Relaxed structures: ZrSn2S6

In a sheet of ZrSn2S6, every Sn atom was replaced by Ti, Mo or Hf. Each began in the structure of ZrSn2S6, and the atoms and the in-plane lattice relaxed within its symmetry.

A sheet of ZrSn2S6, relaxed in PBEsol (GPAW):
9
Lattice="3.6327 0 0 -1.8163 9.5073 0 0 0 15.9739" pbc="T T F"
S 0 2.13 6.5
S 1.816 5.319 6.528
S 0 8.476 6.526
Zr 0 0 7.987
Sn 1.816 3.167 7.964
Sn 0 6.34 8.01
S 1.816 1.032 9.447
S 0 4.189 9.446
S 1.816 7.378 9.474

A sheet of ZrSn2S6, relaxed in vdW-DF-cx (SIESTA):
9
Lattice="3.6707 0 0 -1.8354 9.5808 0 0 0 15.9739" pbc="T T F"
S 0 2.125 6.469
S 1.835 5.361 6.498
S 0 8.565 6.505
Zr 0 0 7.987
Sn 1.835 3.181 7.963
Sn 0 6.4 8.011
S 1.835 1.016 9.469
S 0 4.22 9.476
S 1.835 7.456 9.505

A sheet of ZrTi2S6, relaxed in PBEsol (GPAW):
9
Lattice="3.4584 0 0 -1.7292 8.9713 0 0 0 15.9076" pbc="T T F"
S 0 2.089 6.513
S 0 7.863 6.494
S 1.729 4.996 6.566
Ti 1.729 3.038 7.924
Zr 0 0 7.954
Ti 0 5.933 7.983
S 0 3.975 9.341
S 1.729 1.109 9.413
S 1.729 6.882 9.394

A sheet of ZrTi2S6, relaxed in vdW-DF-cx (SIESTA):
9
Lattice="3.4804 0 0 -1.7402 9.0252 0 0 0 15.9076" pbc="T T F"
S 0 2.097 6.499
S 0 7.916 6.482
S 1.74 5.024 6.552
Ti 1.74 3.055 7.923
Zr 0 0 7.954
Ti 0 5.97 7.984
S 1.74 1.109 9.425
S 0 4.001 9.355
S 1.74 6.928 9.409

A sheet of ZrMo2S6, unstable to distortion according to a learned potential, relaxed in PBEsol (GPAW):
9
Lattice="3.2705 0 0 -1.6353 8.5924 0 0 0 15.9424" pbc="T T F"
S 1.635 4.786 6.306
S 0 7.506 6.429
S 0 2.081 6.507
Mo 0 5.46 7.941
Zr 0 0 7.971
Mo 1.635 3.132 8.001
S 1.635 6.512 9.435
S 1.635 1.086 9.514
S 0 3.807 9.636

A sheet of ZrMo2S6, unstable to distortion according to a learned potential, relaxed in vdW-DF-cx (SIESTA):
9
Lattice="3.2952 0 0 -1.6476 8.6458 0 0 0 15.9424" pbc="T T F"
S 1.648 4.825 6.287
S 0 7.563 6.418
S 0 2.09 6.498
Mo 0 5.485 7.94
Zr 0 0 7.971
Mo 1.648 3.161 8.002
S 1.648 6.556 9.445
S 1.648 1.083 9.524
S 0 3.821 9.656

A sheet of ZrHf2S6, relaxed in PBEsol (GPAW):
9
Lattice="3.6091 0 0 -1.8046 9.3754 0 0 0 15.9887" pbc="T T F"
S 0 2.097 6.543
S 1.805 5.212 6.548
S 0 8.317 6.544
Zr 0 0 7.994
Hf 1.805 3.13 7.991
Hf 0 6.245 7.998
S 1.805 1.059 9.444
S 0 4.164 9.441
S 1.805 7.278 9.446

A sheet of ZrHf2S6, relaxed in vdW-DF-cx (SIESTA):
9
Lattice="3.6182 0 0 -1.8091 9.3991 0 0 0 15.9887" pbc="T T F"
S 0 2.106 6.531
S 1.809 5.225 6.541
S 0 8.334 6.531
Zr 0 0 7.994
Hf 1.809 3.138 7.99
Hf 0 6.261 7.999
S 0 4.174 9.448
S 1.809 1.066 9.458
S 1.809 7.293 9.457

A sheet of ZrMo2S6, held on the lattice of ZrSn2S6, relaxed in PBEsol (GPAW):
9
Lattice="3.634 0 0 -1.817 9.5061 0 0 0 15.9739" pbc="T T F"
S 1.817 5.321 6.44
S 0 2.382 6.736
S 0 8.27 6.69
Mo 0 5.939 7.948
Zr 0 0 7.987
Mo 1.817 3.567 8.026
S 1.817 7.124 9.238
S 1.817 1.236 9.284
S 0 4.185 9.533

A sheet of ZrMo2S6, held on the lattice of ZrSn2S6, relaxed in vdW-DF-cx (SIESTA):
9
Lattice="3.672 0 0 -1.836 9.5806 0 0 0 15.9739" pbc="T T F"
S 1.836 5.369 6.432
S 0 2.396 6.717
S 0 8.356 6.668
Zr 0 0 7.987
Mo 1.836 3.592 8.02
Mo 0 5.989 7.954
S 1.836 1.224 9.306
S 1.836 7.185 9.257
S 0 4.211 9.542
